Relaxed structures: Ni8As2P

In Ni8As2P, every As atom was replaced by Sb or Bi. Each began in the structure of Ni8As2P, and the atoms and the lattice relaxed within its symmetry.

Ni8As2P (C2/m), relaxed in HISS:
{"group": "C2/m", "cell": {"a": 12.889, "b": 3.7, "c": 5.547, "beta": 112.98}, "sites": [["As", "4i", 0.1755, 0.5, 0.679], ["Ni", "4i", 0.0284, 0.5, 0.813], ["Ni", "4i", 0.0859, 0, 0.4309], ["Ni", "4i", 0.166, 0, 0.9425], ["Ni", "4i", 0.1932, 0.5, 0.2904], ["P", "2a", 0, 0, 0]]}

Ni8As2P (C2/m), relaxed in HSE06:
{"group": "C2/m", "cell": {"a": 12.923, "b": 3.725, "c": 5.597, "beta": 113.08}, "sites": [["As", "4i", 0.1757, 0.5, 0.6783], ["Ni", "4i", 0.0281, 0.5, 0.8127], ["Ni", "4i", 0.086, 0, 0.4315], ["Ni", "4i", 0.1656, 0, 0.9421], ["Ni", "4i", 0.1927, 0.5, 0.2888], ["P", "2a", 0, 0, 0]]}

Ni8Sb2P (started in C2/m), relaxed in PBEsol (doubtful: it relaxed to a cell whose proportions differ from the given one's by over 8%):
{"group": "Immm", "cell": {"a": 4.095, "b": 5.43, "c": 12.204}, "sites": [["Ni", "4h", 0, 0.2745, 0.5], ["Ni", "4j", 0, 0.5, 0.3129], ["Ni", "8l", 0, 0.2512, 0.1337], ["P", "2a", 0, 0, 0], ["Sb", "4i", 0, 0, 0.323]]}

Ni8Sb2P (C2/m), relaxed in HSE06:
{"group": "C2/m", "cell": {"a": 13.414, "b": 4.12, "c": 5.364, "beta": 113.56}, "sites": [["Ni", "4i", 0, 0.5, 0.2284], ["Ni", "4i", 0.1318, 0, 0.3839], ["Ni", "4i", 0.1318, 0, 0.8797], ["Ni", "4i", 0.1903, 0.5, 0.1903], ["P", "2a", 0, 0, 0], ["Sb", "4i", 0.1782, 0.5, 0.6782]]}

Ni8Bi2P (Immm), relaxed in PBEsol:
{"group": "Immm", "cell": {"a": 3.87, "b": 6.589, "c": 11.407}, "sites": [["Bi", "4i", 0, 0, 0.3541], ["Ni", "4h", 0, 0.3164, 0.5], ["Ni", "4j", 0, 0.5, 0.3063], ["Ni", "8l", 0, 0.2134, 0.149], ["P", "2a", 0, 0, 0]]}

Ni8Bi2P (Immm), relaxed in HISS:
{"group": "Immm", "cell": {"a": 3.925, "b": 6.3, "c": 11.553}, "sites": [["Bi", "4i", 0, 0, 0.3478], ["Ni", "4h", 0, 0.3086, 0.5], ["Ni", "4j", 0, 0.5, 0.3084], ["Ni", "8l", 0, 0.2206, 0.1433], ["P", "2a", 0, 0, 0]]}

Ni8Bi2P (started in Immm), relaxed in HSE06:
{"group": "C2/m", "cell": {"a": 13.221, "b": 3.92, "c": 6.417, "beta": 119.01}, "sites": [["Bi", "4i", 0.15, 0.5, 0.65], ["Ni", "4i", 0, 0.5, 0.189], ["Ni", "4i", 0.1448, 0, 0.3629], ["Ni", "4i", 0.1449, 0, 0.9268], ["Ni", "4i", 0.1921, 0.5, 0.1921], ["P", "2a", 0, 0, 0]]}

Ni8Sb2P (C2/m), held on the lattice of Ni8As2P, relaxed in r2SCAN:
{"group": "C2/m", "cell": {"a": 12.77, "b": 3.754, "c": 5.718, "beta": 114.17}, "sites": [["Ni", "4i", 0.0036, 0.5, 0.788], ["Ni", "4i", 0.1332, 0, 0.3777], ["Ni", "4i", 0.1471, 0, 0.9144], ["Ni", "4i", 0.1875, 0.5, 0.2], ["P", "2a", 0, 0, 0], ["Sb", "4i", 0.1663, 0.5, 0.6617]]}

Ni8Sb2P (C2/m), held on the lattice of Ni8As2P, relaxed in PBEsol:
{"group": "C2/m", "cell": {"a": 12.681, "b": 3.751, "c": 5.684, "beta": 113.97}, "sites": [["Ni", "4i", 0.0059, 0.5, 0.7876], ["Ni", "4i", 0.1273, 0, 0.3827], ["Ni", "4i", 0.1473, 0, 0.9112], ["Ni", "4i", 0.1855, 0.5, 0.204], ["P", "2a", 0, 0, 0], ["Sb", "4i", 0.1704, 0.5, 0.6642]]}

Ni8Sb2P (C2/m), held on the lattice of Ni8As2P, relaxed in HSE06:
{"group": "C2/m", "cell": {"a": 12.914, "b": 3.725, "c": 5.601, "beta": 113.16}, "sites": [["Ni", "4i", 0.0083, 0.5, 0.7846], ["Ni", "4i", 0.1186, 0, 0.3883], ["Ni", "4i", 0.1465, 0, 0.913], ["Ni", "4i", 0.1867, 0.5, 0.2165], ["P", "2a", 0, 0, 0], ["Sb", "4i", 0.1754, 0.5, 0.672]]}
